Relaxed structures: YTaO4

Films of YTaO4 were cut with (100) or (110) faces. Each has the bulk's composition, and bare surfaces. Indices refer to the conventional cell of the ordered crystal (I41md). On the tetragonal axes of the simpler crystal in which Y and Ta aren't told apart, (100) is of the type {110} and (110) is of the type {100}. The in-plane lattice was held at the bulk's, and all atoms relaxed.

YTaO4 (I41md), relaxed in r2SCAN (VASP):
{"group": "I4_1md", "cell": {"a": 6.918, "c": 6.627}, "sites": [["O", "8b", 0, 0.2996, 0.7748], ["O", "8b", 0, 0.3127, 0.22], ["Ta", "4a", 0, 0, 0.7602], ["Y", "4a", 0, 0, 0.2501]]}

YTaO4 (I41md), relaxed in PBEsol (Quantum ESPRESSO):
{"group": "I4_1md", "cell": {"a": 6.899, "c": 6.584}, "sites": [["O", "8b", 0, 0.2997, 0.7748], ["O", "8b", 0, 0.3125, 0.2211], ["Ta", "4a", 0, 0, 0.759], ["Y", "4a", 0, 0, 0.2494]]}

The (100) surface of YTaO4 (I41md), 10.4 Å film, relaxed in r2SCAN (VASP):
36
Lattice="6.9177 0 0 0 6.6275 0 0 0 22.6681" pbc="T T F"
O 3.459 3.519 6.479
O 3.459 6.419 6.666
O 1.241 1.901 7.636
O 5.677 1.901 7.636
Ta 3.459 4.845 7.698
Y 0 0.019 7.79
Y 3.459 1.659 7.772
O 1.308 4.778 7.809
O 5.61 4.778 7.809
Ta 0 3.289 8.113
O 3.459 3.491 9.157
O 3.459 6.61 9.357
O 0 0.161 9.956
O 0 3.131 9.99
Ta 0 1.477 11.334
O 1.987 1.521 11.334
O 4.931 1.521 11.334
Y 3.459 3.295 11.334
Y 0 4.973 11.334
O 2.14 5.144 11.334
O 4.778 5.144 11.334
Ta 3.459 6.532 11.334
O 0 0.161 12.712
O 0 3.131 12.678
O 3.459 6.61 13.311
O 3.459 3.491 13.511
Ta 0 3.289 14.555
Y 0 0.019 14.878
Y 3.459 1.659 14.896
O 1.308 4.778 14.859
O 5.61 4.778 14.859
O 1.241 1.901 15.032
O 5.677 1.901 15.032
Ta 3.459 4.845 14.97
O 3.459 6.419 16.002
O 3.459 3.519 16.189

The (100) surface of YTaO4 (I41md), 10.4 Å film, relaxed in PBEsol (Quantum ESPRESSO):
36
Lattice="6.8994 0 0 0 6.5842 0 0 0 22.6681" pbc="T T F"
O 3.45 3.492 6.502
O 3.45 6.389 6.668
O 1.239 1.886 7.644
O 5.66 1.886 7.644
Ta 3.45 4.83 7.721
Y 0 0.024 7.808
Y 3.45 1.656 7.781
O 1.305 4.753 7.818
O 5.594 4.753 7.818
Ta 0 3.273 8.123
O 3.45 3.465 9.169
O 3.45 6.544 9.353
O 0 0.153 9.958
O 0 3.109 10.001
Ta 0 1.474 11.334
O 1.987 1.5 11.334
O 4.912 1.5 11.334
Y 3.45 3.276 11.334
Y 0 4.942 11.334
O 2.132 5.101 11.334
O 4.767 5.101 11.334
Ta 3.45 6.494 11.334
O 0 0.153 12.711
O 0 3.109 12.667
O 3.45 6.544 13.315
O 3.45 3.465 13.499
Ta 0 3.273 14.545
Y 0 0.024 14.86
Y 3.45 1.656 14.888
O 1.305 4.753 14.85
Ta 3.45 4.83 14.947
O 5.594 4.753 14.85
O 1.239 1.886 15.024
O 5.66 1.886 15.024
O 3.45 6.389 16
O 3.45 3.492 16.166

The (110) surface of YTaO4 (I41md), 12.2 Å film, relaxed in r2SCAN (VASP):
30
Lattice="5.9083 0.0109 0 -2.2013 5.4829 0 0 0 24.7168" pbc="T T F"
O -0.884 2.262 6.448
O 1.618 5.14 6.511
Y -0.165 4.1 7.364
Ta 3.964 1.176 7.526
O 2.098 0.868 8.041
O 3.924 3.289 8.57
O 4.985 0.457 8.98
O 1.157 3.509 8.965
Y 0.939 1.395 9.875
Ta 2.782 4.022 9.921
O 2.686 2.363 10.818
O -1.527 4.847 10.93
O -0.259 2.406 11.397
O 1.441 4.809 11.391
Y 3.877 1.373 12.358
Ta -0.204 4.071 12.358
O 2.066 0.39 13.326
O 4.182 3.407 13.32
O 1.011 3.134 13.787
O 5.241 0.64 13.899
Ta 0.835 1.339 14.796
Y 2.796 4.14 14.842
O 2.613 2.058 15.737
O -1.234 5.123 15.752
O -0.273 2.123 16.146
O 1.873 5.018 16.676
Ta 3.662 1.38 17.191
Y -0.191 4.118 17.353
O 2.308 0.677 18.206
O 4.282 2.774 18.269

The (110) surface of YTaO4 (I41md), 12.2 Å film, relaxed in PBEsol (Quantum ESPRESSO):
30
Lattice="5.8855 0.0002 0 -2.2027 5.4577 0 0 0 24.7168" pbc="T T F"
O -0.886 2.268 6.458
O 1.59 5.115 6.53
Y -0.166 4.086 7.386
Ta 3.945 1.18 7.55
O 2.08 0.862 8.056
O 3.902 3.241 8.584
O 4.97 0.44 8.991
O 1.142 3.484 8.976
Y 0.934 1.389 9.88
Ta 2.766 4.001 9.931
O 2.662 2.342 10.834
O -1.526 4.824 10.932
O -0.268 2.388 11.396
O 1.431 4.78 11.393
Y 3.861 1.361 12.358
Ta -0.208 4.052 12.358
O 2.056 0.387 13.324
O 4.156 3.374 13.321
O 1 3.119 13.785
O 5.219 0.616 13.883
Ta 0.834 1.333 14.785
Y 2.78 4.114 14.836
O 2.592 2.045 15.726
O -1.241 5.092 15.741
O -0.297 2.102 16.133
O 1.862 4.98 16.661
Ta 3.662 1.371 17.167
Y -0.193 4.104 17.331
O 2.307 0.66 18.186
O 4.276 2.756 18.259
